Relaxed structures: Ge3C

In Ge3C, one Ge atom in 27 (next to 4 Ge) was replaced by Ga, In or Sb. All runs used one cell of 36 atoms, in which the atoms and the lattice relaxed.

Ga substituting for Ge (next to 4 Ge) in Ge3C (P3m1), 1 in 27, relaxed in PBEsol (GPAW):
{"group": "R3m", "cell": {"a": 10.692, "c": 18.531}, "sites": [["C", "9b", 0.1106, 0.5553, 0.0895], ["C", "9b", 0.1107, 0.5554, 0.4205], ["C", "9b", 0.1108, 0.5554, 0.7581], ["Ga", "3a", 0, 0, 0.915], ["Ge", "3a", 0, 0, 0.123], ["Ge", "3a", 0, 0, 0.2554], ["Ge", "3a", 0, 0, 0.4537], ["Ge", "3a", 0, 0, 0.5862], ["Ge", "3a", 0, 0, 0.7854], ["Ge", "9b", 0.1077, 0.2154, 0.9836], ["Ge", "9b", 0.1099, 0.5549, 0.9811], ["Ge", "9b", 0.11, 0.555, 0.3123], ["Ge", "18c", 0.0006, 0.3325, 0.7873], ["Ge", "18c", 0.0023, 0.3381, 0.587]]}

In substituting for Ge (next to 4 Ge) in Ge3C (P3m1), 1 in 27, relaxed in PBEsol (GPAW):
{"group": "R3m", "cell": {"a": 10.68, "c": 18.763}, "sites": [["C", "9b", 0.1096, 0.5548, 0.0941], ["C", "9b", 0.1097, 0.5549, 0.7512], ["C", "9b", 0.1106, 0.5553, 0.4228], ["Ge", "3a", 0, 0, 0.1111], ["Ge", "3a", 0, 0, 0.4582], ["Ge", "3a", 0, 0, 0.5897], ["Ge", "3a", 0, 0, 0.787], ["Ge", "3a", 0, 0, 0.9186], ["Ge", "9b", 0.1095, 0.5547, 0.6441], ["Ge", "9b", 0.1096, 0.5548, 0.3153], ["Ge", "9b", 0.1096, 0.5548, 0.9882], ["Ge", "18c", 0.0004, 0.331, 0.1207], ["Ge", "18c", 0.0031, 0.33, 0.2533], ["In", "3a", 0, 0, 0.2442]]}

Sb substituting for Ge (next to 4 Ge) in Ge3C (P3m1), 1 in 27, relaxed in PBEsol (GPAW):
{"group": "R3m", "cell": {"a": 10.834, "c": 18.495}, "sites": [["C", "9b", 0.108, 0.554, 0.4217], ["C", "9b", 0.1091, 0.5545, 0.7581], ["C", "9b", 0.1105, 0.5553, 0.0899], ["Ge", "3a", 0, 0, 0.1208], ["Ge", "3a", 0, 0, 0.2548], ["Ge", "3a", 0, 0, 0.4543], ["Ge", "3a", 0, 0, 0.5883], ["Ge", "3a", 0, 0, 0.7768], ["Ge", "9b", 0.0971, 0.5486, 0.6502], ["Ge", "9b", 0.1095, 0.5547, 0.3128], ["Ge", "9b", 0.111, 0.2219, 0.3142], ["Ge", "18c", 0.0005, 0.3337, 0.4537], ["Ge", "18c", 0.0019, 0.3337, 0.2538], ["Sb", "3a", 0, 0, 0.919]]}
